Monoclinic ZrMoSn2S8 from first principles

The starting structure is that of SnS2 (Fd-3m), with 1/4 of the Sn replaced by Zr and 1/4 of the Sn replaced by Mo in one ordered arrangement.

The geometry is from r2SCAN (our DFT code, 500 eV cutoff) under symmetry constraints. Values from the hybrid HSE06 (our DFT code) and PBEsol (our DFT code) follow a separate relaxation.

Computing times, on virtual CPUs of a shared AMD EPYC server
Method | k-points | One run
r2SCAN (our DFT code) | 6×6×6 | 1.9 min on 1 CPU
PBEsol (our DFT code) | 6×6×6 | 82 s on 1 CPU
TM (VASP) | 6×6×6 | not given
r2SCAN+D3(BJ)-ATM+SOC (our DFT code) | 6×6×6 | 81 s on 4 CPUs
HSE06 (our DFT code) | 6×6×6 | 68 s on 8 CPUs
HSE12s+SOC (our DFT code) | 6×6×6 | 8.2 min on 16 CPUs
One run is the wall time to compute the 12-atom cell from scratch, at fixed geometry with those k-points, plus any analysis of its bands, orbitals and charges, which differs between methods.

The formation energy's elemental references include the S8 molecule. HSE06 tends to make a metal's bands too wide and its moments too large, so a GGA is often nearer to measurement. The density of states is a broadened average over interpolated bands, and can be 20% or more from the value at the Fermi level itself.

The crystal is monoclinic (C2/m). Its primitive cell in POSCAR format:
ZrMoSn2S8
1.0
6.3085 -3.7083 0.1641
6.3085 3.7083 0.1641
-4.0524 0 5.873
S Zr Mo Sn
8 1 1 2
Direct
0.2292 0.2292 0.7289
0.2438 0.2438 0.2364
0.7667 0.24 0.267
0.24 0.7667 0.267
0.7708 0.7708 0.2711
0.7562 0.7562 0.7636
0.2333 0.76 0.733
0.76 0.2333 0.733
0 0 0
0 0 0.5
0.5 0 0.5
0 0.5 0.5

Property | r2SCAN | HSE06 | PBEsol
Formation energy (eV/atom) | −0.790 | −0.686 | −0.694
Volume per atom (Å³) | 23.31 | 23.23 | 22.46
Bulk modulus (GPa) | n/a | n/a | 34
Density of states within 0.4 eV of E_F (states/eV per atom) | 0.43 | 0.22 | 0.45
Shear modulus (GPa) | n/a | n/a | 22
Debye temperature from elasticity (K) | n/a | n/a | 268

It has no band gap in r2SCAN, and the states at the Fermi level are mainly Mo d and S p. It has none in HSE06 either.

At 0 K, r2SCAN finds it unstable, with imaginary vibration at the zone centre (down to 105i cm⁻¹).